Relaxed structures: NiWO4

In NiWO4, the spins of the Ni atoms were started parallel, alternating in sign from one plane of Ni to the next, or absent. Indices refer to the conventional cell of the ordered crystal (Cmmm). On the tetragonal axes of the simpler crystal in which Ni and W aren't told apart, (001) is of the type {001}, (010) is of the type {110} and (110) is of the type {100}. The atoms, the lattice and the sizes of the moments relaxed in each state.

NiWO4 (Cmmm), spins ferromagnetic, relaxed in rev-vdW-DF2 (VASP):
{"group": "Cmmm", "cell": {"a": 6.387, "b": 6.689, "c": 2.965}, "sites": [["Ni", "2c", 0, 0.5, 0.5], ["O", "4g", 0.2028, 0.5, 0], ["O", "4j", 0, 0.1951, 0.5], ["W", "2a", 0, 0, 0]]}

NiWO4 (Cmmm), spins alternating (001) planes, relaxed in rev-vdW-DF2 (VASP):
{"group": "Cmmm", "cell": {"a": 6.409, "b": 6.616, "c": 2.989}, "sites": [["Ni", "2c", 0, 0.5, 0.5], ["O", "4g", 0.2052, 0.5, 0], ["O", "4j", 0, 0.1957, 0.5], ["W", "2a", 0, 0, 0]]}

NiWO4 (Cmmm), spins alternating (010) planes, relaxed in rev-vdW-DF2 (VASP):
{"group": "Cmmm", "cell": {"a": 6.388, "b": 6.69, "c": 2.967}, "sites": [["Ni", "2c", 0, 0.5, 0.5], ["O", "4g", 0.2028, 0.5, 0], ["O", "4j", 0, 0.1949, 0.5], ["W", "2a", 0, 0, 0]]}

NiWO4 (started in Cmmm), spins alternating (110) planes, relaxed in rev-vdW-DF2 (VASP):
{"group": "P2/m", "cell": {"a": 4.593, "b": 2.993, "c": 4.604, "beta": 91.85}, "sites": [["Ni", "1h", 0.5, 0.5, 0.5], ["O", "2m", 0.2946, 0, 0.2965], ["O", "2n", 0.1969, 0.5, 0.8056], ["W", "1a", 0, 0, 0]]}

NiWO4 (Cmmm), no spin, relaxed in rev-vdW-DF2 (VASP):
{"group": "Cmmm", "cell": {"a": 6.36, "b": 6.598, "c": 2.958}, "sites": [["Ni", "2c", 0, 0.5, 0.5], ["O", "4g", 0.2009, 0.5, 0], ["O", "4j", 0, 0.1999, 0.5], ["W", "2a", 0, 0, 0]]}
